Relaxed structures: WTi7Si5Ge3

One point defect at a time was put into WTi7Si5Ge3: Ti vacancy (site 3 of 7); Ti vacancy (site 6 of 7). The perfect cell has 32 atoms. Its lattice was held, and the atoms relaxed.

WTi7Si5Ge3 (Pm), relaxed in PBEsol:
{"group": "Pm", "cell": {"a": 7.522, "b": 3.542, "c": 8.845, "beta": 90.44}, "sites": [["Ge", "1a", 0.749, 0, 0.2719], ["Ge", "1b", 0.246, 0.5, 0.5311], ["Ge", "1b", 0.7474, 0.5, 0.5465], ["Si", "1a", 0.2512, 0, 0.7923], ["Si", "1a", 0.2522, 0, 0.2597], ["Si", "1a", 0.7491, 0, 0.789], ["Si", "1b", 0.252, 0.5, 0.0215], ["Si", "1b", 0.7522, 0.5, 0.0145], ["Ti", "1a", 0.4975, 0, 0.5289], ["Ti", "1a", 0.5045, 0, 0.0292], ["Ti", "1a", 0.9971, 0, 0.5102], ["Ti", "1a", 0.9986, 0, 0.0198], ["Ti", "1b", 0.0055, 0.5, 0.7712], ["Ti", "1b", 0.4909, 0.5, 0.2789], ["Ti", "1b", 0.4952, 0.5, 0.7799], ["W", "1b", 0.0114, 0.5, 0.2615]]}

A neutral Ti vacancy (site 3 of 7) in WTi7Si5Ge3 (Pm), 32-atom cell, relaxed in PBEsol:
31
Lattice="0 -7.0846 0 7.522 0 -0.0277 -0.036 3.5423 8.8445" pbc="T T T"
Ti 0.016 -3.542 0.146
Si 1.871 -5.364 0.177
Si 5.705 -5.375 0.181
Ti 3.784 -3.542 0.223
Si 1.871 -1.72 0.177
Si 5.705 -1.709 0.181
Ti 3.789 0 0.218
W 0.077 -5.34 2.111
W 0.077 -1.744 2.111
Si 1.874 0 2.247
Ti 3.664 -5.305 2.342
Ti 3.664 -1.78 2.342
Si 1.822 -3.542 2.448
Ge 5.639 -3.542 2.397
Ge 5.623 0 2.38
Ti 7.457 -3.542 4.426
Ti -0.014 0 4.393
Ti 3.736 -3.542 4.628
Ti 3.699 0 4.572
Ge 1.827 -1.778 4.782
Ge 1.827 1.778 4.782
Ge 5.605 -1.742 4.888
Ge 5.605 1.742 4.888
Ti 0.001 -1.794 6.892
Ti 3.724 -1.766 6.919
Ti 0.001 1.794 6.892
Ti 3.724 1.766 6.919
Si 5.627 -3.542 7.026
Si 1.842 0 7.006
Si 5.644 0 7.011
Si 1.86 -3.542 7.06

A neutral Ti vacancy (site 6 of 7) in WTi7Si5Ge3 (Pm), 32-atom cell, relaxed in PBEsol:
31
Lattice="0 -7.0846 0 7.522 0 -0.0277 -0.036 3.5423 8.8445" pbc="T T T"
Ti 0.017 -7.062 0.052
Si 5.667 -5.313 0.074
Ti 0.017 -3.565 0.052
Si 1.91 -1.771 0.093
Ti 3.789 -3.561 0.192
Si 5.653 -1.771 0.242
Ti 3.789 0.019 0.192
Si 1.884 -5.313 0.259
W 0.178 -1.771 2.142
W 7.415 -5.313 2.197
Ti 3.525 -1.771 2.341
Ti 3.873 -5.313 2.411
Si 1.848 -3.685 2.372
Si 1.848 0.143 2.372
Ge 5.617 -3.392 2.492
Ge 5.617 -0.151 2.492
Ti 7.478 -3.567 4.493
Ti 7.478 0.025 4.493
Ge 1.809 -1.771 4.618
Ti 3.716 -3.543 4.652
Ti 3.716 0.001 4.652
Ge 1.836 1.771 4.849
Ge 5.617 1.771 4.928
Ge 5.601 -1.771 4.954
Ti 0.096 -1.771 6.778
Ti 3.65 -1.771 6.89
Ti 3.761 1.771 6.906
Si 1.832 -3.632 6.973
Si 5.645 -3.536 6.967
Si 5.645 -0.006 6.967
Si 1.832 0.09 6.973
